Relaxed structures from a DFT study of P on Hf's site in HfO2 (P42/nmc)

They can include metastable forms and reference structures, such as a clean host or a free molecule. Learned potentials proposed many of the starting structures, and made any amorphous part.

A periodic cell (Hf19O40P, charge +1), relaxed in r2SCAN:
60
Lattice="3.5764 7.1528 -5.2019 3.5764 7.1528 5.2019 7.1528 -3.5764 -5.2019" pbc="T T T"
O 9.928 2.844 -8.046
O 9.952 5.998 -8.014
O 8.017 4.392 -7.578
Hf 6.292 4.431 -6.56
Hf 9.865 4.465 -6.408
O 6.245 6.184 -5.57
O 9.824 2.592 -5.443
O 6.276 2.77 -5.444
O 9.756 6.345 -5.436
O 13.336 9.866 -5.433
O 7.919 0.902 -4.977
O 8.183 4.46 -4.978
O 11.787 7.954 -4.963
O 7.904 8.09 -4.805
Hf 4.458 6.123 -3.978
Hf 8.061 9.964 -3.977
Hf 8.09 -0.88 -3.939
Hf 4.489 2.638 -3.87
Hf 8.044 2.682 -3.902
Hf 8.005 6.239 -3.937
Hf 11.628 9.832 -3.905
Hf 11.498 6.272 -3.829
O 2.64 2.534 -2.999
O 6.226 5.857 -3.048
O 6.293 10.232 -3.045
O 9.829 2.548 -2.833
O 6.267 2.813 -2.83
O 9.723 6.52 -2.814
O 9.745 9.674 -2.845
O 7.963 0.909 -2.364
O 4.385 4.389 -2.368
O 8.14 4.455 -2.366
O 11.655 8.126 -2.377
O 8.136 11.705 -2.37
O 4.545 0.875 -2.237
O 7.599 7.996 -2.126
O 4.924 8.092 -2.125
Hf 2.65 4.504 -1.364
Hf 6.266 4.494 -1.402
Hf 6.256 11.598 -1.397
Hf 2.682 0.893 -1.302
P 6.262 8.043 -1.301
Hf 6.299 0.926 -1.246
Hf 9.8 4.438 -1.243
Hf 9.811 8.052 -1.204
O 6.21 6.705 -0.48
O 6.307 9.38 -0.476
O 2.701 2.754 -0.365
O 6.343 2.65 -0.229
O 9.922 6.171 -0.237
O 4.733 4.582 0.208
O 7.888 4.562 0.237
O 7.785 11.506 0.208
O 1.045 0.846 0.4
O 8.449 8.011 0.442
O 4.071 8.079 0.444
Hf 4.458 6.299 1.332
Hf 8.182 6.243 1.373
O 6.307 6.404 2.199
O 4.399 8.062 2.965

A periodic cell (Hf19O40P, charge -1), relaxed in r2SCAN:
60
Lattice="3.5764 7.1528 -5.2019 3.5764 7.1528 5.2019 7.1528 -3.5764 -5.2019" pbc="T T T"
O 10.013 2.75 -8.003
O 8.189 4.505 -7.539
Hf 6.373 4.458 -6.612
Hf 9.858 4.518 -6.338
O 6.356 2.738 -5.57
O 9.665 2.687 -5.502
O 6.109 6.12 -5.467
O 9.824 6.403 -5.451
O 13.484 9.836 -5.425
O 11.614 8.18 -4.962
O 8.02 0.917 -4.918
O 4.237 4.278 -4.904
O 8.119 4.571 -4.924
O 7.8 8.001 -4.932
O 4.545 7.965 -4.696
Hf 8.094 2.747 -3.967
Hf 4.55 6.063 -3.966
Hf 11.566 6.347 -3.987
Hf 8.201 9.777 -3.966
Hf 8.004 -0.883 -3.934
Hf 4.485 2.555 -3.815
Hf 8.078 6.341 -3.793
Hf 11.832 9.886 -3.825
O 9.964 10.159 -3.062
O 6.319 2.568 -2.963
O 6.206 -0.757 -2.928
O 9.8 2.602 -2.852
O 6.264 6.077 -2.882
O 6.353 9.685 -2.909
O 9.906 6.055 -2.841
O 8.475 8.108 -2.582
O 8.117 0.769 -2.352
O 11.626 8.123 -2.373
O 4.434 0.986 -2.286
O 4.457 4.335 -2.302
O 8.038 4.391 -2.315
O 8.081 11.655 -2.292
O 4.491 8.454 -2.109
P 6.035 8.602 -1.612
Hf 6.314 0.929 -1.433
Hf 9.825 4.438 -1.326
Hf 6.256 4.549 -1.293
Hf 6.299 11.73 -1.321
Hf 2.666 0.82 -1.217
Hf 2.683 4.472 -1.246
Hf 9.889 8.016 -1.199
O 5.94 9.794 -0.502
O 2.468 2.665 -0.378
O 6.029 2.69 -0.392
O 9.984 6.188 -0.284
O 6.177 6.067 -0.036
O 8.143 4.441 0.235
O 4.188 4.452 0.347
O 8.263 8.023 0.289
O 4.173 8.024 0.479
Hf 8.011 6.242 1.238
Hf 4.559 6.244 1.379
O 6.167 9.726 2.176
O 6.361 6.254 2.418
O 4.478 7.75 3.045

A periodic cell (Hf19O40P, charge -3), relaxed in r2SCAN:
60
Lattice="3.5764 7.1528 -5.2019 3.5764 7.1528 5.2019 7.1528 -3.5764 -5.2019" pbc="T T T"
O 9.836 2.408 -8.177
O 8.098 4.613 -7.454
Hf 9.879 4.526 -6.521
Hf 6.336 4.513 -6.373
O 9.368 2.717 -5.707
O 9.588 6.337 -5.567
O 13.577 9.731 -5.58
O 6.21 2.647 -5.504
O 6.256 6.381 -5.413
O 8.002 8.202 -5.024
O 7.997 0.849 -4.872
O 11.045 4.404 -4.884
O 4.611 4.485 -4.878
O 11.509 7.944 -4.93
O 7.833 4.528 -4.764
Hf 8.119 -0.953 -3.906
Hf 8.126 2.685 -3.907
Hf 11.62 6.114 -3.874
Hf 4.497 6.347 -3.909
Hf 8.016 6.441 -3.934
Hf 11.631 9.684 -3.917
Hf 8.101 9.923 -3.873
Hf 4.472 2.765 -3.82
O 9.959 2.627 -3.019
O 6.325 -0.676 -2.902
O 6.262 2.679 -2.911
O 6.272 6.028 -2.895
O 9.782 6.024 -2.934
O 9.926 10.025 -2.889
O 6.29 10.057 -2.945
O 2.632 2.753 -2.825
O 4.275 8.015 -2.566
O 8.254 8.104 -2.578
O 4.478 1.035 -2.356
O 8.09 1.074 -2.261
O 4.427 4.313 -2.276
O 11.493 7.962 -2.349
O 8.165 11.677 -2.31
O 8.08 4.183 -2.139
Hf 6.233 4.479 -1.422
Hf 6.34 11.602 -1.425
Hf 2.739 0.948 -1.33
Hf 6.276 0.962 -1.338
Hf 9.864 4.441 -1.293
Hf 2.59 4.479 -1.289
Hf 9.763 8.05 -1.302
O 2.578 2.687 -0.284
O 9.742 6.269 -0.335
P 6.367 8.122 -0.281
O 6.295 2.768 -0.243
O 6.298 9.877 -0.191
O 6.456 5.839 0.028
O 0.863 0.919 0.169
O 4.251 4.581 0.271
O 8.022 8.044 0.253
O 8.511 4.327 0.487
Hf 4.718 6.349 1.327
Hf 8.122 6.1 1.352
O 6.383 6.289 2.507
O 4.533 8.022 2.834

A periodic cell (Hf19O40P, atomic moments summing to 0.7 μB), relaxed in r2SCAN:
60
Lattice="3.5764 7.1528 -5.2019 3.5764 7.1528 5.2019 7.1528 -3.5764 -5.2019" pbc="T T T"
O 9.957 2.801 -8.047
O 8.037 4.465 -7.509
Hf 6.24 4.428 -6.568
Hf 9.884 4.519 -6.424
O 9.802 2.639 -5.491
O 6.283 2.741 -5.482
O 9.809 6.37 -5.461
O 6.237 6.144 -5.446
O 13.46 9.85 -5.447
O 4.341 4.376 -4.968
O 7.954 0.914 -4.915
O 8.176 4.474 -4.917
O 7.897 8.033 -4.856
O 11.787 8.036 -4.919
Hf 8.186 9.836 -3.961
Hf 7.926 -0.908 -3.949
Hf 4.525 2.582 -3.902
Hf 8.086 2.682 -3.924
Hf 4.539 6.105 -3.926
Hf 7.998 6.221 -3.923
Hf 11.74 9.823 -3.856
Hf 11.509 6.282 -3.839
O 2.665 2.659 -3.089
O 6.275 9.691 -3.057
O 6.191 -0.932 -2.881
O 6.307 2.576 -2.905
O 6.268 6.091 -2.873
O 9.91 9.81 -2.913
O 9.855 2.594 -2.832
O 9.717 6.446 -2.83
O 4.491 4.397 -2.355
O 8.041 11.498 -2.377
O 8.083 0.765 -2.329
O 4.417 0.907 -2.267
O 8.068 4.42 -2.319
O 11.657 8.086 -2.318
O 7.937 8.324 -2.195
O 4.608 8.382 -2.144
P 6.281 8.621 -1.791
Hf 6.261 0.915 -1.387
Hf 9.801 4.446 -1.275
Hf 2.717 4.456 -1.332
Hf 6.266 4.573 -1.26
Hf 6.269 11.707 -1.303
Hf 2.623 0.853 -1.223
Hf 9.827 8.035 -1.217
O 6.323 9.667 -0.6
O 2.573 2.699 -0.401
O 6.222 2.66 -0.293
O 10.011 6.187 -0.306
O 6.237 6.17 -0.075
O 4.403 4.448 0.23
O 8.105 4.451 0.287
O 1.009 0.806 0.409
O 8.355 7.96 0.389
O 4.156 8.073 0.43
Hf 4.49 6.266 1.222
Hf 7.913 6.233 1.339
O 6.174 6.288 2.433
O 4.418 8.144 2.958

A periodic cell (Hf19O40P, charge -2, atomic moments summing to 0.7 μB), relaxed in r2SCAN:
60
Lattice="3.5764 7.1528 -5.2019 3.5764 7.1528 5.2019 7.1528 -3.5764 -5.2019" pbc="T T T"
O 10.043 2.728 -8.005
O 8.238 4.479 -7.613
Hf 6.394 4.436 -6.698
Hf 9.847 4.567 -6.306
O 6.503 2.695 -5.742
O 9.608 2.7 -5.553
O 6.037 6.024 -5.476
O 9.886 6.449 -5.431
O 13.537 9.897 -5.406
O 8.053 0.837 -4.963
O 8.135 4.644 -4.967
O 11.638 8.251 -5.004
O 7.788 7.892 -4.912
O 4.795 7.96 -4.547
Hf 8.046 2.765 -4.086
Hf 8.148 9.758 -4.099
Hf 4.555 6.017 -3.974
Hf 11.545 6.427 -4.013
Hf 8.013 -0.894 -3.866
Hf 4.387 2.545 -3.751
Hf 11.835 9.898 -3.793
Hf 8.069 6.342 -3.616
O 9.92 10.345 -3.257
O 6.294 2.422 -3.12
O 6.172 -0.744 -2.898
O 9.742 2.61 -2.864
O 2.509 2.7 -2.934
O 6.219 6.112 -2.818
O 9.958 6.082 -2.761
O 6.399 9.745 -2.827
O 8.574 8.233 -2.662
O 7.936 4.289 -2.464
O 11.575 8.192 -2.411
O 8.126 0.71 -2.341
O 4.362 1.051 -2.254
O 4.485 4.311 -2.331
O 8.066 11.773 -2.271
O 4.509 8.509 -2.026
P 6.067 8.633 -1.58
Hf 6.281 0.934 -1.495
Hf 9.683 4.421 -1.413
Hf 2.679 4.45 -1.264
Hf 6.293 11.756 -1.31
Hf 6.248 4.644 -1.24
Hf 9.848 7.86 -1.182
Hf 2.635 0.743 -1.121
O 5.919 2.688 -0.528
O 5.963 9.781 -0.417
O 2.664 2.661 -0.298
O 10.061 6.033 -0.16
O 6.145 6.17 0.016
O 8.038 4.378 0.115
O 4.219 4.543 0.308
O 8.315 8.043 0.294
O 7.782 11.377 0.288
O 4.12 8.052 0.561
Hf 8.02 6.209 1.119
Hf 4.57 6.274 1.457
O 6.416 6.28 2.432
O 4.442 7.715 3.146

A periodic cell (Hf19O40P, charge -3), relaxed in r2SCAN:
60
Lattice="3.5764 7.1528 -5.2019 3.5764 7.1528 5.2019 7.1528 -3.5764 -5.2019" pbc="T T T"
O 9.78 2.13 -8.339
O 8.236 4.433 -7.638
Hf 6.328 4.531 -6.49
Hf 9.797 4.669 -6.381
O 6.563 2.687 -5.734
O 9.43 2.748 -5.717
O 13.692 9.824 -5.569
O 6.217 6.303 -5.399
O 9.79 6.493 -5.408
O 11.514 8.246 -5.055
O 8.02 0.844 -4.961
O 8.073 4.646 -4.964
O 7.906 8.115 -4.978
O 4.756 4.32 -4.893
O 4.668 8.074 -4.429
Hf 8.036 2.753 -4.045
Hf 11.557 6.513 -3.965
Hf 8.049 9.877 -3.994
Hf 4.529 6.125 -3.871
Hf 8.031 6.438 -3.871
Hf 11.592 9.893 -3.853
Hf 8.177 -0.767 -3.785
Hf 4.285 2.624 -3.8
O 6.229 2.461 -3.112
O 9.859 2.811 -3.105
O 9.793 10.315 -3.067
O 9.826 5.928 -2.939
O 6.341 6.011 -2.867
O 6.407 10.154 -2.875
O 6.301 -0.824 -2.832
O 2.474 2.644 -2.757
O 8.385 8.115 -2.588
O 8.121 1.004 -2.364
O 11.381 8.026 -2.435
O 4.406 1.058 -2.273
O 7.936 4.169 -2.316
O 4.453 4.255 -2.281
O 8.093 11.936 -2.207
O 4.235 7.111 -1.947
Hf 6.285 1.056 -1.456
Hf 9.745 4.355 -1.459
Hf 2.6 4.533 -1.321
Hf 6.209 4.615 -1.287
P 5.237 8.291 -1.28
Hf 6.299 11.607 -1.293
Hf 2.688 0.942 -1.192
Hf 9.751 7.976 -1.161
O 6.066 2.771 -0.391
O 9.864 6.115 -0.307
O 2.631 2.733 -0.231
O 6.316 6.084 0.039
O 6.214 10.081 0
O 8.175 4.373 0.175
O 4.236 4.623 0.292
O 4.435 8.09 0.345
O 8.263 8.038 0.354
Hf 8.115 6.179 1.198
Hf 4.687 6.257 1.483
O 6.494 6.251 2.484
O 4.521 7.785 3.073

A periodic cell (Hf19O40P, charge +1), relaxed in HSE06:
60
Lattice="3.5764 7.1528 -5.2019 3.5764 7.1528 5.2019 7.1528 -3.5764 -5.2019" pbc="T T T"
O 9.934 2.846 -8.027
O 9.954 6.002 -7.999
O 8.008 4.39 -7.598
Hf 6.288 4.427 -6.563
Hf 9.862 4.463 -6.405
O 6.244 6.179 -5.557
O 9.824 2.584 -5.422
O 6.277 2.777 -5.422
O 9.751 6.35 -5.419
O 13.334 9.875 -5.413
O 7.931 0.901 -4.995
O 8.169 4.461 -4.997
O 11.79 7.947 -4.982
O 7.904 8.093 -4.818
Hf 4.458 6.123 -3.979
Hf 8.062 9.967 -3.978
Hf 8.096 -0.88 -3.939
Hf 4.489 2.634 -3.868
Hf 8.046 2.681 -3.902
Hf 8 6.239 -3.939
Hf 11.627 9.832 -3.905
Hf 11.494 6.272 -3.827
O 2.638 2.536 -2.988
O 6.223 5.858 -3.04
O 6.298 10.232 -3.038
O 9.829 2.561 -2.813
O 6.266 2.801 -2.812
O 9.721 6.515 -2.799
O 9.74 9.669 -2.825
O 7.954 0.91 -2.385
O 4.38 4.384 -2.386
O 8.147 4.454 -2.387
O 11.665 8.128 -2.396
O 8.142 11.709 -2.388
O 4.551 0.874 -2.251
O 7.587 7.995 -2.126
O 4.934 8.094 -2.128
Hf 2.654 4.507 -1.365
Hf 6.267 4.494 -1.405
Hf 6.256 11.599 -1.402
Hf 2.682 0.893 -1.303
P 6.26 8.043 -1.301
Hf 6.302 0.922 -1.245
Hf 9.797 4.44 -1.242
Hf 9.813 8.05 -1.201
O 6.209 6.716 -0.476
O 6.309 9.369 -0.474
O 2.704 2.759 -0.352
O 6.344 2.641 -0.21
O 9.927 6.164 -0.219
O 4.73 4.584 0.193
O 7.884 4.567 0.219
O 7.79 11.505 0.194
O 1.045 0.845 0.386
O 8.448 8.008 0.435
O 4.072 8.083 0.435
Hf 4.457 6.305 1.335
Hf 8.185 6.243 1.374
O 6.31 6.404 2.211
O 4.393 8.064 2.951

A periodic cell (Hf19O40P, net moment 1 μB), relaxed in HSE06:
60
Lattice="3.5764 7.1528 -5.2019 3.5764 7.1528 5.2019 7.1528 -3.5764 -5.2019" pbc="T T T"
O 9.957 2.806 -8.033
O 8.031 4.463 -7.528
Hf 6.238 4.427 -6.574
Hf 9.887 4.516 -6.425
O 9.806 2.633 -5.472
O 6.282 2.748 -5.462
O 6.238 6.142 -5.432
O 9.809 6.367 -5.444
O 13.458 9.848 -5.43
O 4.343 4.377 -4.982
O 7.958 0.918 -4.935
O 8.168 4.473 -4.937
O 7.897 8.031 -4.869
O 11.786 8.032 -4.937
Hf 7.929 -0.905 -3.953
Hf 8.19 9.838 -3.962
Hf 4.527 2.584 -3.897
Hf 8.089 2.682 -3.92
Hf 4.539 6.101 -3.924
Hf 7.995 6.215 -3.923
Hf 11.738 9.821 -3.855
Hf 11.504 6.282 -3.837
O 2.663 2.668 -3.074
O 6.277 9.702 -3.04
O 6.196 -0.933 -2.862
O 6.307 2.581 -2.885
O 6.267 6.09 -2.865
O 9.907 9.806 -2.893
O 9.858 2.602 -2.815
O 9.711 6.45 -2.817
O 8.083 0.774 -2.351
O 4.49 4.395 -2.368
O 8.043 11.504 -2.396
O 4.422 0.909 -2.278
O 8.072 4.421 -2.338
O 11.66 8.087 -2.337
O 7.924 8.331 -2.202
O 4.624 8.374 -2.152
P 6.279 8.622 -1.807
Hf 6.268 0.909 -1.385
Hf 9.799 4.441 -1.275
Hf 2.716 4.454 -1.334
Hf 6.269 4.573 -1.263
Hf 6.27 11.707 -1.302
Hf 2.623 0.854 -1.22
Hf 9.822 8.037 -1.216
O 6.317 9.654 -0.609
O 2.573 2.703 -0.379
O 6.235 2.654 -0.276
O 9.998 6.182 -0.293
O 6.239 6.162 -0.056
O 4.41 4.448 0.208
O 8.1 4.45 0.269
O 1.003 0.804 0.395
O 8.352 7.961 0.385
O 4.162 8.07 0.421
Hf 4.494 6.261 1.223
Hf 7.914 6.232 1.343
O 6.176 6.294 2.452
O 4.414 8.154 2.946

A periodic cell (Hf19O40P, charge -1), relaxed in HSE06:
60
Lattice="3.5764 7.1528 -5.2019 3.5764 7.1528 5.2019 7.1528 -3.5764 -5.2019" pbc="T T T"
O 10.012 2.757 -7.988
O 8.187 4.5 -7.553
Hf 6.372 4.455 -6.617
Hf 9.86 4.516 -6.338
O 6.352 2.734 -5.556
O 9.673 2.685 -5.487
O 6.114 6.12 -5.456
O 9.821 6.401 -5.435
O 13.484 9.834 -5.409
O 11.617 8.179 -4.977
O 8.017 0.915 -4.936
O 4.239 4.279 -4.92
O 8.117 4.568 -4.942
O 7.808 8 -4.948
O 4.543 7.963 -4.71
Hf 8.092 2.745 -3.967
Hf 4.55 6.058 -3.965
Hf 11.563 6.35 -3.986
Hf 8.204 9.778 -3.97
Hf 8.003 -0.884 -3.935
Hf 4.485 2.558 -3.815
Hf 8.076 6.34 -3.796
Hf 11.829 9.885 -3.823
O 9.961 10.154 -3.052
O 2.592 2.59 -3.007
O 6.316 2.57 -2.951
O 6.206 -0.761 -2.911
O 6.264 6.081 -2.874
O 6.359 9.682 -2.88
O 9.797 2.605 -2.834
O 9.904 6.063 -2.822
O 8.474 8.107 -2.601
O 8.118 0.77 -2.369
O 11.622 8.127 -2.385
O 4.431 0.983 -2.301
O 4.462 4.336 -2.316
O 8.037 4.395 -2.334
O 8.077 11.651 -2.307
O 4.506 8.459 -2.111
P 6.041 8.601 -1.614
Hf 6.315 0.922 -1.436
Hf 9.821 4.437 -1.327
Hf 6.259 4.554 -1.292
Hf 6.296 11.727 -1.319
Hf 2.662 0.822 -1.218
Hf 2.685 4.471 -1.248
Hf 9.878 8.011 -1.199
O 5.94 9.779 -0.498
O 2.475 2.668 -0.356
O 6.036 2.687 -0.387
O 9.97 6.187 -0.265
O 6.184 6.068 -0.023
O 8.13 4.44 0.218
O 4.199 4.458 0.327
O 8.261 8.023 0.284
O 4.175 8.028 0.472
Hf 8.01 6.241 1.242
Hf 4.56 6.245 1.38
O 6.362 6.255 2.433
O 4.474 7.764 3.029

A periodic cell (Hf19O40P, charge -3), relaxed in HSE06:
60
Lattice="3.5764 7.1528 -5.2019 3.5764 7.1528 5.2019 7.1528 -3.5764 -5.2019" pbc="T T T"
O 9.836 2.415 -8.165
O 8.098 4.602 -7.472
Hf 9.88 4.528 -6.527
Hf 6.335 4.506 -6.371
O 9.373 2.723 -5.699
O 9.597 6.335 -5.551
O 13.566 9.728 -5.566
O 6.202 2.635 -5.485
O 6.258 6.383 -5.4
O 8.006 8.203 -5.042
O 7.99 0.848 -4.89
O 11.051 4.407 -4.876
O 4.602 4.479 -4.9
O 11.522 7.944 -4.946
O 7.841 4.529 -4.781
Hf 8.12 -0.951 -3.906
Hf 8.131 2.686 -3.906
Hf 11.62 6.117 -3.864
Hf 4.494 6.346 -3.916
Hf 8.019 6.444 -3.939
Hf 11.63 9.685 -3.918
Hf 8.107 9.928 -3.873
Hf 4.472 2.762 -3.816
O 9.964 2.63 -3.001
O 6.329 -0.682 -2.883
O 6.263 2.677 -2.895
O 6.273 6.03 -2.894
O 9.782 6.031 -2.913
O 6.293 10.049 -2.939
O 9.928 10.017 -2.868
O 2.632 2.754 -2.81
O 4.278 8.015 -2.575
O 8.249 8.109 -2.588
O 4.48 1.029 -2.374
O 11.493 7.962 -2.362
O 8.093 1.064 -2.281
O 4.428 4.318 -2.295
O 8.166 11.671 -2.328
O 8.075 4.19 -2.156
Hf 6.229 4.481 -1.426
Hf 6.342 11.604 -1.432
Hf 2.742 0.95 -1.332
Hf 6.28 0.96 -1.34
Hf 9.859 4.441 -1.288
Hf 2.592 4.483 -1.285
Hf 9.764 8.049 -1.307
O 2.583 2.688 -0.268
O 9.735 6.279 -0.315
P 6.357 8.127 -0.273
O 6.296 2.768 -0.229
O 6.295 9.863 -0.185
O 6.451 5.831 0.038
O 0.864 0.923 0.156
O 7.998 8.043 0.23
O 4.251 4.591 0.257
O 8.502 4.328 0.471
Hf 4.73 6.355 1.333
Hf 8.117 6.101 1.352
O 6.382 6.288 2.529
O 4.532 8.025 2.832

A periodic cell (Hf19O40P, net moment 1 μB), relaxed in HSE06:
60
Lattice="3.5764 7.1528 -5.2019 3.5764 7.1528 5.2019 7.1528 -3.5764 -5.2019" pbc="T T T"
O 9.895 2.865 -8.021
O 9.994 5.926 -8.048
O 7.977 4.431 -7.546
Hf 6.234 4.45 -6.502
Hf 9.816 4.467 -6.408
O 6.356 6.249 -5.61
O 6.326 2.725 -5.462
O 9.737 6.332 -5.49
O 9.789 2.621 -5.418
O 13.385 9.826 -5.391
O 7.934 0.879 -4.955
O 4.494 4.474 -5.033
O 8.177 4.457 -4.959
O 11.537 8.108 -4.915
O 7.97 8.128 -4.834
Hf 4.4 2.693 -3.959
Hf 8.065 6.271 -3.964
Hf 8.042 10.002 -3.975
Hf 8.13 -0.87 -3.924
Hf 8.018 2.688 -3.885
Hf 4.477 6.208 -3.931
Hf 11.638 6.308 -3.911
Hf 11.601 9.884 -3.845
O 6.273 5.77 -3.143
O 9.797 6.477 -2.853
O 6.297 10.114 -2.926
O 2.672 2.531 -2.837
O 9.813 2.616 -2.829
O 6.222 2.758 -2.846
O 9.722 9.655 -2.832
O 4.359 4.423 -2.412
O 8.111 11.703 -2.395
O 4.564 0.774 -2.268
O 7.971 0.903 -2.337
O 8.13 4.41 -2.333
O 11.691 8.115 -2.343
O 7.631 7.805 -2.192
O 4.958 7.857 -2.236
Hf 6.247 4.465 -1.438
P 6.279 7.785 -1.383
Hf 2.709 0.912 -1.328
Hf 2.682 4.509 -1.302
Hf 6.261 11.574 -1.33
Hf 6.284 0.985 -1.208
Hf 9.818 4.407 -1.244
Hf 9.827 8.018 -1.237
O 6.231 6.44 -0.588
O 2.702 2.752 -0.277
O 6.222 2.744 -0.236
O 9.883 6.181 -0.245
O 6.222 9.959 -0.113
O 4.587 4.596 0.182
O 1.028 0.87 0.335
O 7.942 4.522 0.269
O 8.326 8.037 0.368
O 4.181 8.101 0.352
Hf 4.409 6.333 1.333
Hf 8.196 6.257 1.376
O 6.285 6.406 2.124
O 4.415 8.024 2.929

A periodic cell (Hf19O40P, charge -2, net moment 1 μB), relaxed in HSE06:
60
Lattice="3.5764 7.1528 -5.2019 3.5764 7.1528 5.2019 7.1528 -3.5764 -5.2019" pbc="T T T"
O 10.041 2.731 -7.985
O 8.237 4.475 -7.616
Hf 6.391 4.433 -6.701
Hf 9.852 4.564 -6.302
O 6.491 2.69 -5.728
O 9.616 2.698 -5.537
O 6.04 6.022 -5.467
O 9.89 6.447 -5.423
O 13.534 9.902 -5.391
O 8.05 0.833 -4.984
O 8.132 4.644 -4.98
O 11.645 8.251 -5.022
O 7.799 7.891 -4.928
O 4.792 7.958 -4.557
Hf 8.041 2.763 -4.087
Hf 8.149 9.76 -4.105
Hf 4.549 6.016 -3.974
Hf 11.546 6.432 -4.018
Hf 8.014 -0.895 -3.868
Hf 4.387 2.548 -3.755
Hf 11.836 9.897 -3.791
Hf 8.065 6.342 -3.618
O 9.922 10.344 -3.253
O 6.29 2.423 -3.107
O 6.173 -0.754 -2.882
O 2.513 2.7 -2.922
O 9.736 2.615 -2.849
O 6.213 6.119 -2.812
O 9.958 6.085 -2.757
O 6.405 9.736 -2.803
O 8.58 8.226 -2.68
O 7.929 4.298 -2.478
O 8.127 0.717 -2.362
O 11.572 8.194 -2.424
O 4.362 1.042 -2.266
O 4.488 4.306 -2.347
O 8.062 11.762 -2.287
O 4.527 8.509 -2.027
P 6.075 8.632 -1.581
Hf 6.283 0.929 -1.497
Hf 9.671 4.424 -1.415
Hf 2.681 4.453 -1.267
Hf 6.289 11.758 -1.31
Hf 6.244 4.656 -1.237
Hf 9.841 7.854 -1.183
Hf 2.629 0.745 -1.12
O 5.927 2.69 -0.524
O 5.963 9.769 -0.418
O 2.666 2.665 -0.281
O 10.045 6.034 -0.146
O 6.159 6.176 0.031
O 8.032 4.384 0.111
O 4.236 4.553 0.283
O 8.315 8.038 0.295
O 7.781 11.382 0.272
O 4.122 8.054 0.556
Hf 8.018 6.208 1.138
Hf 4.57 6.275 1.463
O 6.416 6.28 2.45
O 4.433 7.72 3.138

A periodic cell (Hf19O40P, charge -3), relaxed in HSE06:
60
Lattice="3.5764 7.1528 -5.2019 3.5764 7.1528 5.2019 7.1528 -3.5764 -5.2019" pbc="T T T"
O 9.773 2.14 -8.332
O 8.241 4.432 -7.65
Hf 6.328 4.525 -6.488
Hf 9.796 4.681 -6.385
O 6.562 2.679 -5.722
O 9.447 2.758 -5.705
O 13.69 9.82 -5.559
O 6.214 6.301 -5.385
O 9.796 6.489 -5.393
O 11.52 8.245 -5.075
O 8.02 0.837 -4.975
O 8.072 4.651 -4.977
O 7.916 8.114 -4.998
O 4.743 4.317 -4.912
O 4.662 8.071 -4.433
Hf 8.04 2.753 -4.044
Hf 11.555 6.518 -3.966
Hf 8.054 9.871 -3.995
Hf 4.527 6.124 -3.871
Hf 8.03 6.443 -3.876
Hf 11.593 9.893 -3.862
Hf 8.177 -0.77 -3.787
Hf 4.279 2.628 -3.794
O 6.227 2.466 -3.104
O 9.859 2.803 -3.086
O 9.799 10.308 -3.058
O 9.821 5.935 -2.926
O 6.344 6.023 -2.859
O 6.409 10.14 -2.871
O 6.299 -0.822 -2.823
O 2.472 2.649 -2.737
O 8.385 8.12 -2.599
O 8.123 1.002 -2.381
O 11.38 8.035 -2.449
O 4.401 1.046 -2.288
O 7.93 4.175 -2.327
O 4.459 4.261 -2.294
O 8.089 11.921 -2.218
O 4.245 7.115 -1.934
Hf 6.29 1.049 -1.463
Hf 9.738 4.355 -1.459
Hf 2.604 4.538 -1.318
Hf 6.207 4.622 -1.284
P 5.238 8.288 -1.264
Hf 6.298 11.596 -1.293
Hf 2.685 0.939 -1.19
Hf 9.75 7.971 -1.163
O 6.067 2.769 -0.387
O 9.864 6.12 -0.291
O 2.634 2.732 -0.217
O 6.315 6.092 0.049
O 6.206 10.076 0.013
O 8.163 4.378 0.159
O 4.244 4.622 0.275
O 8.262 8.044 0.345
O 4.437 8.083 0.329
Hf 8.113 6.181 1.197
Hf 4.687 6.253 1.494
O 6.495 6.253 2.502
O 4.517 7.793 3.064

A periodic cell (Hf19O40P, charge +1), relaxed in DD-RSH-CAM:
60
Lattice="3.5764 7.1528 -5.2019 3.5764 7.1528 5.2019 7.1528 -3.5764 -5.2019" pbc="T T T"
O 9.933 2.842 -8.031
O 9.955 6 -8
O 8.015 4.389 -7.594
Hf 6.293 4.426 -6.563
Hf 9.863 4.465 -6.402
O 6.245 6.181 -5.56
O 9.821 2.591 -5.427
O 6.278 2.77 -5.426
O 9.751 6.347 -5.424
O 13.334 9.869 -5.416
O 7.923 0.9 -4.993
O 8.175 4.461 -4.993
O 11.787 7.95 -4.98
O 7.902 8.092 -4.812
Hf 4.458 6.123 -3.98
Hf 8.063 9.968 -3.981
Hf 8.097 -0.878 -3.939
Hf 4.49 2.633 -3.867
Hf 8.049 2.68 -3.903
Hf 8.003 6.239 -3.939
Hf 11.624 9.833 -3.904
Hf 11.491 6.272 -3.827
O 2.637 2.535 -2.991
O 6.224 5.849 -3.044
O 6.298 10.241 -3.043
O 9.83 2.555 -2.815
O 6.268 2.807 -2.815
O 9.721 6.517 -2.797
O 9.74 9.675 -2.827
O 7.96 0.912 -2.38
O 4.382 4.383 -2.383
O 8.139 4.452 -2.382
O 11.661 8.128 -2.392
O 8.14 11.71 -2.382
O 4.547 0.876 -2.247
O 7.578 7.992 -2.123
O 4.944 8.097 -2.125
Hf 2.653 4.51 -1.36
Hf 6.264 4.494 -1.405
Hf 6.256 11.597 -1.406
Hf 2.686 0.892 -1.302
P 6.26 8.045 -1.302
Hf 6.302 0.923 -1.245
Hf 9.794 4.438 -1.247
Hf 9.812 8.051 -1.201
O 6.206 6.727 -0.48
O 6.312 9.36 -0.477
O 2.701 2.755 -0.357
O 6.345 2.646 -0.213
O 9.926 6.167 -0.222
O 4.732 4.585 0.193
O 7.89 4.567 0.221
O 7.789 11.504 0.193
O 1.045 0.845 0.389
O 8.457 8.007 0.439
O 4.064 8.082 0.44
Hf 4.455 6.303 1.333
Hf 8.182 6.242 1.379
O 6.306 6.406 2.207
O 4.399 8.062 2.955
